Relaxed structures: Ni4AgAl5

Films of Ni4AgAl5 with (110) faces were cut to different thicknesses. Each has the bulk's composition, and bare surfaces. Indices refer to the conventional cell of the ordered crystal (P4/mmm). The in-plane lattice was held at the bulk's, and all atoms relaxed.

The (110) surface of Ni4AgAl5 (P4/mmm), 4.1 Å film, relaxed in r2SCAN:
20
Lattice="15.1847 0 0 0 4.0752 0 0 0 15.0352" pbc="T T F"
Al 4.836 0 6.366
Al 7.592 0 6.399
Al 10.349 0 6.366
Al 2.026 0 6.531
Al 13.158 0 6.531
Ag 0 2.038 6.475
Ni 3.491 2.038 6.615
Ni 6.211 2.038 6.599
Ni 8.974 2.038 6.599
Ni 11.693 2.038 6.615
Ni 3.491 0 8.42
Ni 6.211 0 8.436
Ni 8.974 0 8.436
Ni 11.693 0 8.42
Al 2.026 2.038 8.504
Al 13.158 2.038 8.504
Ag 0 0 8.561
Al 7.592 2.038 8.636
Al 4.836 2.038 8.669
Al 10.349 2.038 8.669

The (110) surface of Ni4AgAl5 (P4/mmm), 4.1 Å film, relaxed in PBEsol:
20
Lattice="15.1496 0 0 0 4.0704 0 0 0 15.0352" pbc="T T F"
Al 4.812 0 6.362
Al 7.575 0 6.391
Al 10.338 0 6.362
Al 1.988 0 6.519
Al 13.161 0 6.519
Ag 0 2.035 6.484
Ni 3.464 2.035 6.624
Ni 6.192 2.035 6.604
Ni 8.958 2.035 6.604
Ni 11.686 2.035 6.624
Ni 3.464 0 8.411
Ni 6.192 0 8.431
Ni 8.958 0 8.431
Ni 11.686 0 8.411
Al 1.988 2.035 8.516
Al 13.161 2.035 8.516
Ag 0 0 8.551
Al 7.575 2.035 8.644
Al 4.812 2.035 8.673
Al 10.338 2.035 8.673

The (110) surface of Ni4AgAl5 (P4/mmm), 4.1 Å film, relaxed in r2SCAN+rVV10:
20
Lattice="15.1463 0 0 0 4.0654 0 0 0 15.0352" pbc="T T F"
Al 4.822 0 6.355
Al 7.573 0 6.389
Al 10.324 0 6.355
Al 2.017 0 6.526
Al 13.129 0 6.526
Ag 0 2.033 6.479
Ni 3.483 2.033 6.621
Ni 6.195 2.033 6.608
Ni 8.952 2.033 6.608
Ni 11.664 2.033 6.621
Ni 3.483 0 8.414
Ni 6.195 0 8.427
Ni 8.952 0 8.427
Ni 11.664 0 8.414
Al 2.017 2.033 8.509
Al 13.129 2.033 8.509
Ag 0 0 8.557
Al 7.573 2.033 8.647
Al 4.822 2.033 8.68
Al 10.324 2.033 8.68

The (110) surface of Ni4AgAl5 (P4/mmm), 6.1 Å film, relaxed in r2SCAN:
30
Lattice="15.1847 0 0 0 4.0752 0 0 0 17.0703" pbc="T T F"
Al 1.949 0 6.449
Al 4.747 0 6.421
Al 7.592 0 6.43
Al 10.438 0 6.421
Al 13.235 0 6.449
Ag 0 2.038 6.385
Ni 3.346 2.038 6.645
Ni 6.179 2.038 6.619
Ni 9.005 2.038 6.619
Ni 11.838 2.038 6.645
Ag 0 0 8.535
Ni 3.291 0 8.535
Ni 6.169 0 8.535
Ni 9.016 0 8.535
Ni 11.894 0 8.535
Al 1.876 2.038 8.535
Al 4.75 2.038 8.535
Al 7.592 2.038 8.535
Al 10.434 2.038 8.535
Al 13.309 2.038 8.535
Ni 3.346 2.038 10.426
Ni 11.838 2.038 10.426
Ni 6.179 2.038 10.451
Ni 9.005 2.038 10.451
Al 1.949 0 10.622
Al 4.747 0 10.65
Al 7.592 0 10.64
Al 10.438 0 10.65
Al 13.235 0 10.622
Ag 0 2.038 10.686

The (110) surface of Ni4AgAl5 (P4/mmm), 6.1 Å film, relaxed in PBEsol:
30
Lattice="15.1496 0 0 0 4.0704 0 0 0 17.0703" pbc="T T F"
Al 1.913 0 6.434
Al 4.722 0 6.421
Al 7.575 0 6.428
Al 10.428 0 6.421
Al 13.237 0 6.434
Ag 0 2.035 6.397
Ni 3.317 2.035 6.645
Ni 6.157 2.035 6.623
Ni 8.993 2.035 6.623
Ni 11.832 2.035 6.645
Ag 0 0 8.535
Ni 3.255 0 8.535
Ni 6.147 0 8.535
Ni 9.003 0 8.535
Ni 11.894 0 8.535
Al 1.843 2.035 8.535
Al 4.723 2.035 8.535
Al 7.575 2.035 8.535
Al 10.426 2.035 8.535
Al 13.306 2.035 8.535
Ni 3.317 2.035 10.426
Ni 6.157 2.035 10.447
Ni 8.993 2.035 10.447
Ni 11.832 2.035 10.426
Al 1.913 0 10.636
Al 4.722 0 10.649
Al 7.575 0 10.642
Al 10.428 0 10.649
Al 13.237 0 10.636
Ag 0 2.035 10.674

The (110) surface of Ni4AgAl5 (P4/mmm), 6.1 Å film, relaxed in r2SCAN+rVV10:
30
Lattice="15.1463 0 0 0 4.0654 0 0 0 17.0703" pbc="T T F"
Al 1.936 0 6.444
Al 4.73 0 6.419
Al 7.573 0 6.429
Al 10.416 0 6.419
Al 13.21 0 6.444
Ag 0 2.033 6.393
Ni 3.332 2.033 6.648
Ni 6.161 2.033 6.624
Ni 8.985 2.033 6.624
Ni 11.815 2.033 6.648
Ag 0 0 8.535
Ni 3.276 0 8.535
Ni 6.15 0 8.535
Ni 8.996 0 8.535
Ni 11.87 0 8.535
Al 1.862 2.033 8.535
Al 4.734 2.033 8.535
Al 7.573 2.033 8.535
Al 10.413 2.033 8.535
Al 13.284 2.033 8.535
Ni 3.332 2.033 10.422
Ni 6.161 2.033 10.446
Ni 8.985 2.033 10.446
Ni 11.815 2.033 10.422
Al 1.936 0 10.626
Al 7.573 0 10.641
Al 13.21 0 10.626
Al 4.73 0 10.651
Al 10.416 0 10.651
Ag 0 2.033 10.678

The (110) surface of Ni4AgAl5 (P4/mmm), 8.1 Å film, relaxed in r2SCAN:
40
Lattice="15.1847 0 0 0 4.0752 0 0 0 19.1055" pbc="T T F"
Al 4.769 0 6.44
Al 7.592 0 6.416
Al 10.416 0 6.44
Ag 0 2.038 6.423
Al 1.973 0 6.451
Al 13.211 0 6.451
Ni 3.352 2.038 6.639
Ni 6.186 2.038 6.613
Ni 8.999 2.038 6.613
Ni 11.833 2.038 6.639
Ag 0 0 8.515
Al 1.9 2.038 8.513
Al 4.763 2.038 8.539
Al 7.592 2.038 8.529
Al 10.422 2.038 8.539
Al 13.285 2.038 8.513
Ni 3.313 0 8.57
Ni 6.189 0 8.557
Ni 8.995 0 8.557
Ni 11.872 0 8.57
Ni 3.313 2.038 10.536
Ni 6.189 2.038 10.549
Ni 8.995 2.038 10.549
Ni 11.872 2.038 10.536
Al 1.9 0 10.592
Al 4.763 0 10.566
Al 7.592 0 10.576
Al 10.422 0 10.566
Al 13.285 0 10.592
Ag 0 2.038 10.59
Ni 3.352 0 12.467
Ni 6.186 0 12.493
Ni 8.999 0 12.493
Ni 11.833 0 12.467
Ag 0 0 12.683
Al 1.973 2.038 12.654
Al 4.769 2.038 12.665
Al 7.592 2.038 12.689
Al 10.416 2.038 12.665
Al 13.211 2.038 12.654

The (110) surface of Ni4AgAl5 (P4/mmm), 8.1 Å film, relaxed in PBEsol:
40
Lattice="15.1496 0 0 0 4.0704 0 0 0 19.1055" pbc="T T F"
Al 1.937 0 6.435
Al 4.745 0 6.437
Al 7.575 0 6.416
Al 10.404 0 6.437
Al 13.212 0 6.435
Ag 0 2.035 6.434
Ni 3.328 2.035 6.639
Ni 6.164 2.035 6.621
Ni 8.986 2.035 6.621
Ni 11.822 2.035 6.639
Ag 0 0 8.518
Al 1.871 2.035 8.512
Al 4.736 2.035 8.545
Al 7.575 2.035 8.536
Al 10.413 2.035 8.545
Al 13.278 2.035 8.512
Ni 3.281 0 8.565
Ni 6.165 0 8.553
Ni 8.984 0 8.553
Ni 11.869 0 8.565
Ni 3.281 2.035 10.541
Ni 11.869 2.035 10.541
Al 1.871 0 10.594
Al 4.736 0 10.561
Al 7.575 0 10.57
Al 10.413 0 10.561
Al 13.278 0 10.594
Ag 0 2.035 10.587
Ni 6.165 2.035 10.552
Ni 8.984 2.035 10.552
Ni 3.328 0 12.466
Ni 6.164 0 12.484
Ni 8.986 0 12.484
Ni 11.822 0 12.466
Ag 0 0 12.671
Al 1.937 2.035 12.67
Al 4.745 2.035 12.669
Al 7.575 2.035 12.689
Al 10.404 2.035 12.669
Al 13.212 2.035 12.67

The (110) surface of Ni4AgAl5 (P4/mmm), 8.1 Å film, relaxed in r2SCAN+rVV10:
40
Lattice="15.1463 0 0 0 4.0654 0 0 0 19.1055" pbc="T T F"
Al 1.959 0 6.447
Al 4.753 0 6.441
Al 7.573 0 6.416
Al 10.394 0 6.441
Al 13.188 0 6.447
Ag 0 2.033 6.431
Ni 3.338 2.033 6.644
Ni 6.169 2.033 6.621
Ni 8.977 2.033 6.621
Ni 11.808 2.033 6.644
Ag 0 0 8.519
Al 1.887 2.033 8.515
Al 4.746 2.033 8.543
Al 7.573 2.033 8.534
Al 10.4 2.033 8.543
Al 13.259 2.033 8.515
Ni 3.298 0 8.57
Ni 6.171 0 8.556
Ni 8.975 0 8.556
Ni 11.848 0 8.57
Ni 3.298 2.033 10.536
Ni 6.171 2.033 10.549
Ni 8.975 2.033 10.549
Ni 11.848 2.033 10.536
Al 1.887 0 10.591
Al 4.746 0 10.563
Al 7.573 0 10.572
Al 10.4 0 10.563
Al 13.259 0 10.591
Ag 0 2.033 10.586
Ni 3.338 0 12.461
Ni 6.169 0 12.485
Ni 8.977 0 12.485
Ni 11.808 0 12.461
Ag 0 0 12.675
Al 1.959 2.033 12.658
Al 4.753 2.033 12.665
Al 7.573 2.033 12.69
Al 10.394 2.033 12.665
Al 13.188 2.033 12.658
